Hf4WSe6Te4 (P3m1)

Hf4WSe6Te4 was built from Hf4PtSe6Te4 (P3m1; itself made from HfSe2 by substitution) by replacing Pt by W.

Structure relaxed by r2SCAN+rVV10 in the program VASP. Also run on that structure: the hybrid HSE06 (VASP) and the hybrid HSE03 (VASP). Relaxed separately: rev-vdW-DF2 (VASP).

Computing times, on virtual CPUs of a shared Intel Xeon server
Method | k-points | One run
r2SCAN+rVV10 (VASP) | 10×10×1 | 4.4 min on 8 CPUs
rev-vdW-DF2 (VASP) | 10×10×1 | 3.9 min on 8 CPUs
r2SCAN (VASP) | 10×10×1 | 47 min on 2 CPUs
OFR2 (VASP) | 10×10×1 | 4.9 min on 2 CPUs
HSE06 (VASP) | 10×10×1 | 52 min on 16 CPUs
HSE03 (VASP) | 10×10×1 | 43 min on 16 CPUs
One run is the wall time to compute the 15-atom cell from scratch, at fixed geometry with those k-points, plus any analysis of its bands, orbitals and charges, which differs between methods. HSE06 (VASP) takes its exact exchange from every second k-point along each axis. HSE03 (VASP) takes its exact exchange from every second k-point along each axis.

A machine-learned potential finds that this structure, once disturbed, distorts and gains at least 32 meV per atom. HSE06 tends to make a metal's bands too wide and its moments too large, so a GGA is often nearer to measurement. HSE03 tends to make a metal's bands too wide and its moments too large, so a GGA is often nearer to measurement. HSE03 is the screened hybrid HSE with about the range that was first printed for it, which is shorter than HSE06's. The density of states is a broadened average over interpolated bands, and can be 20% or more from the value at the Fermi level itself.

Method | Formation energy (eV/atom) | Volume per atom (Å³) | Density of states within 0.4 eV of E_F (states/eV per atom)
r2SCAN+rVV10 | −1.048 | 26.40 | 0.27
HSE06 | n/a | n/a | 0.18
rev-vdW-DF2 | −0.899 | 25.80 | 0.32
HSE03 | n/a | n/a | 0.22

It has no band gap in r2SCAN+rVV10, and the states at the Fermi level are mainly Hf d and W d. It has none in HSE06 or HSE03 either.

data_Hf4WSe6Te4
_symmetry_space_group_name_H-M 'P3m1'
_symmetry_Int_Tables_number 156
_cell_length_a 3.763
_cell_length_b 3.763
_cell_length_c 32.296
_cell_angle_alpha 90
_cell_angle_beta 90
_cell_angle_gamma 120
loop_
_atom_site_label
_atom_site_fract_x
_atom_site_fract_y
_atom_site_fract_z
Se1 0.6667 0.3333 0.1456
Se2 0.3333 0.6667 0.0533
Se3 0.6667 0.3333 0.5475
Se4 0.3333 0.6667 0.4521
Se5 0.6667 0.3333 0.7521
Se6 0.6667 0.3333 0.9572
Te1 0.6667 0.3333 0.3475
Te2 0.3333 0.6667 0.243
Te3 0.3333 0.6667 0.6521
Te4 0.3333 0.6667 0.8568
Hf1 0 0 0.0052
Hf2 0 0 0.4055
Hf3 0 0 0.5942
Hf4 0 0 0.7988
W1 0 0 0.1891